Relaxed structures: Sc2InAlN4

Biaxial strain was applied to Sc2InAlN4 in the (0001) plane. Positive strain is tensile. The atoms and the rest of the lattice relaxed, so that the only stress is the imposed one.

Sc2InAlN4 (R3m), +0.75% biaxial strain in the (0001) plane, relaxed in r2SCAN (VASP):
{"group": "R3m", "cell": {"a": 3.168, "c": 30.648}, "sites": [["Al", "3a", 0, 0, 0.4988], ["In", "3a", 0, 0, 0.2478], ["N", "3a", 0, 0, 0.1287], ["N", "3a", 0, 0, 0.3768], ["N", "3a", 0, 0, 0.626], ["N", "3a", 0, 0, 0.8677], ["Sc", "3a", 0, 0, 0.001], ["Sc", "3a", 0, 0, 0.7531]]}

Sc2InAlN4 (R3m), +0.75% biaxial strain in the (0001) plane, relaxed in PBEsol (Quantum ESPRESSO):
{"group": "R3m", "cell": {"a": 3.153, "c": 30.432}, "sites": [["Al", "3a", 0, 0, 0.4986], ["In", "3a", 0, 0, 0.2481], ["N", "3a", 0, 0, 0.1281], ["N", "3a", 0, 0, 0.3768], ["N", "3a", 0, 0, 0.6265], ["N", "3a", 0, 0, 0.8678], ["Sc", "3a", 0, 0, 0.0011], ["Sc", "3a", 0, 0, 0.7529]]}

Sc2InAlN4 (R3m), +1.5% biaxial strain in the (0001) plane, relaxed in r2SCAN (VASP):
{"group": "R3m", "cell": {"a": 3.192, "c": 30.552}, "sites": [["Al", "3a", 0, 0, 0.5012], ["In", "3a", 0, 0, 0.7521], ["N", "3a", 0, 0, 0.1322], ["N", "3a", 0, 0, 0.374], ["N", "3a", 0, 0, 0.6232], ["N", "3a", 0, 0, 0.8714], ["Sc", "3a", 0, 0, 0.2469], ["Sc", "3a", 0, 0, 0.999]]}

Sc2InAlN4 (R3m), +2.25% biaxial strain in the (0001) plane, relaxed in r2SCAN (VASP):
{"group": "R3m", "cell": {"a": 3.216, "c": 30.457}, "sites": [["Al", "3a", 0, 0, 0.5012], ["In", "3a", 0, 0, 0.752], ["N", "3a", 0, 0, 0.1322], ["N", "3a", 0, 0, 0.374], ["N", "3a", 0, 0, 0.6233], ["N", "3a", 0, 0, 0.8715], ["Sc", "3a", 0, 0, 0.2469], ["Sc", "3a", 0, 0, 0.999]]}

Sc2InAlN4 (R3m), +2.25% biaxial strain in the (0001) plane, relaxed in PBEsol (Quantum ESPRESSO):
{"group": "R3m", "cell": {"a": 3.2, "c": 30.226}, "sites": [["Al", "3a", 0, 0, 0.4986], ["In", "3a", 0, 0, 0.2483], ["N", "3a", 0, 0, 0.128], ["N", "3a", 0, 0, 0.3767], ["N", "3a", 0, 0, 0.6265], ["N", "3a", 0, 0, 0.8679], ["Sc", "3a", 0, 0, 0.0011], ["Sc", "3a", 0, 0, 0.7529]]}

Sc2InAlN4 (R3m), +2.25% biaxial strain in the (0001) plane, other dimensions held, relaxed in r2SCAN (VASP):
{"group": "R3m", "cell": {"a": 3.216, "c": 30.746}, "sites": [["Al", "3a", 0, 0, 0.5012], ["In", "3a", 0, 0, 0.752], ["N", "3a", 0, 0, 0.1322], ["N", "3a", 0, 0, 0.3739], ["N", "3a", 0, 0, 0.6233], ["N", "3a", 0, 0, 0.8715], ["Sc", "3a", 0, 0, 0.2469], ["Sc", "3a", 0, 0, 0.999]]}

Sc2InAlN4 (R3m), +2.25% biaxial strain in the (0001) plane, other dimensions held, relaxed in PBEsol (Quantum ESPRESSO):
{"group": "R3m", "cell": {"a": 3.2, "c": 30.536}, "sites": [["Al", "3a", 0, 0, 0.4986], ["In", "3a", 0, 0, 0.2483], ["N", "3a", 0, 0, 0.128], ["N", "3a", 0, 0, 0.3767], ["N", "3a", 0, 0, 0.6266], ["N", "3a", 0, 0, 0.8679], ["Sc", "3a", 0, 0, 0.0011], ["Sc", "3a", 0, 0, 0.7529]]}
